Crystal record: Pt12Ni3Cu (P4/mmm)

The starting structure is a calculated one from the Alexandria database (agm005871927).

PBEsol: plane-wave DFT (our DFT code), gave the structure
MACE-MPA-0: machine-learned potential, relaxed for itself
r2SCAN: meta-GGA DFT (VASP), at the PBEsol geometry
HSE06: hybrid DFT (our DFT code), relaxed for itself

Computing times, on virtual CPUs of a shared AMD EPYC server
Method | k-points | One run
PBEsol (our DFT code) | 9×9×2 | 57 s on 2 CPUs
OFR2 (VASP) | 9×9×2 | not given
r2SCAN (VASP) | 9×9×2 | not given
HSE06 (our DFT code) | 9×9×2 | 1.8 min on 16 CPUs
MACE-MPA-0 | n/a | under 1 s on 1 CPU
PBEsol+DMFT (w2dynamics) | 10×10×2 | not given
One run is the wall time to compute the 16-atom cell from scratch, at fixed geometry with those k-points, plus any analysis of its bands, orbitals and charges, which differs between methods. DMFT's k-points and times are for primitive cells, which can have fewer atoms, and one run covers its bands and all the iterations of its loop.

HSE06 tends to make a metal's bands too wide and its moments too large, so a GGA is often nearer to measurement. The density of states is a broadened average over interpolated bands, and can be 20% or more from the value at the Fermi level itself. The spins were started parallel, and another order may lie lower.

Property | Method and value
Formation energy (eV/atom) | PBEsol gives −0.072, MACE-MPA-0 gives −0.074
Bulk modulus (GPa) | PBEsol gives 269, MACE-MPA-0 gives 234
Density of states within 0.4 eV of E_F (states/eV per atom) | PBEsol gives 1.34, r2SCAN gives 1.10, HSE06 gives 0.60
Shear modulus (GPa) | PBEsol gives 99, MACE-MPA-0 gives 75

At 0 K, PBEsol finds no imaginary vibration at the zone centre.

The crystal is tetragonal (P4/mmm). Its primitive cell in extended XYZ format, in Å:
16
Lattice="3.832 0 0 0 3.832 0 0 0 15.2861" pbc="T T T"
Ni 0 0 0
Ni 0 0 3.801
Ni 0 0 11.485
Cu 0 0 7.643
Pt 1.916 1.916 0
Pt 1.916 1.916 7.643
Pt 1.916 1.916 3.815
Pt 1.916 1.916 11.472
Pt 0 1.916 1.905
Pt 0 1.916 13.381
Pt 1.916 0 1.905
Pt 1.916 0 13.381
Pt 0 1.916 5.717
Pt 0 1.916 9.569
Pt 1.916 0 5.717
Pt 1.916 0 9.569